Relaxed structures: Zn3N2

In Zn3N2, every N atom was replaced by P or As. Each began in the structure of Zn3N2, and the atoms and the lattice relaxed within its symmetry.

Zn3N2 (R-3c), relaxed in r2SCAN (VASP):
{"group": "R-3c", "cell": {"a": 5.279, "c": 14.054}, "sites": [["N", "12c", 0, 0, 0.1421], ["Zn", "18e", 0, 0.3055, 0.75]]}

Zn3N2 (R-3c), relaxed in TM (VASP):
{"group": "R-3c", "cell": {"a": 5.286, "c": 13.939}, "sites": [["N", "12c", 0, 0, 0.1418], ["Zn", "18e", 0, 0.3043, 0.25]]}

Zn3N2 (R-3c), relaxed in vdW-DF2 (SIESTA):
{"group": "R-3c", "cell": {"a": 5.458, "c": 14.511}, "sites": [["N", "12c", 0, 0, 0.1394], ["Zn", "18e", 0, 0.3034, 0.75]]}

Zn3P2 (R-3c), unstable to distortion according to a learned potential, relaxed in r2SCAN (VASP):
{"group": "R-3c", "cell": {"a": 6.2, "c": 15.527}, "sites": [["P", "12c", 0, 0, 0.1209], ["Zn", "18e", 0, 0.2691, 0.25]]}

Zn3P2 (R-3c), unstable to distortion according to a learned potential, relaxed in PBEsol (Quantum ESPRESSO):
{"group": "R-3c", "cell": {"a": 6.142, "c": 15.065}, "sites": [["P", "12c", 0, 0, 0.1143], ["Zn", "18e", 0, 0.2589, 0.25]]}

Zn3P2 (R-3c), unstable to distortion according to a learned potential, relaxed in TM (VASP):
{"group": "R-3c", "cell": {"a": 6.148, "c": 14.868}, "sites": [["P", "12c", 0, 0, 0.1126], ["Zn", "18e", 0, 0.2554, 0.75]]}

Zn3P2 (R-3c), unstable to distortion according to a learned potential, relaxed in vdW-DF2 (SIESTA):
{"group": "R-3c", "cell": {"a": 6.426, "c": 17.238}, "sites": [["P", "12c", 0, 0, 0.1385], ["Zn", "18e", 0, 0.3088, 0.25]]}

Zn3As2 (R-3c), relaxed in r2SCAN (VASP):
{"group": "R-3c", "cell": {"a": 6.375, "c": 15.93}, "sites": [["As", "12c", 0, 0, 0.114], ["Zn", "18e", 0, 0.2535, 0.25]]}

Zn3As2 (R-3c), relaxed in PBEsol (Quantum ESPRESSO):
{"group": "R-3c", "cell": {"a": 6.334, "c": 15.468}, "sites": [["As", "12c", 0, 0, 0.1072], ["Zn", "18e", 0, 0.2457, 0.75]]}

Zn3As2 (R-3c), relaxed in TM (VASP):
{"group": "R-3c", "cell": {"a": 6.328, "c": 15.376}, "sites": [["As", "12c", 0, 0, 0.1076], ["Zn", "18e", 0, 0.2455, 0.75]]}

Zn3As2 (R-3c), relaxed in vdW-DF2 (SIESTA):
{"group": "R-3c", "cell": {"a": 6.596, "c": 17.222}, "sites": [["As", "12c", 0, 0, 0.1177], ["Zn", "18e", 0, 0.2551, 0.25]]}
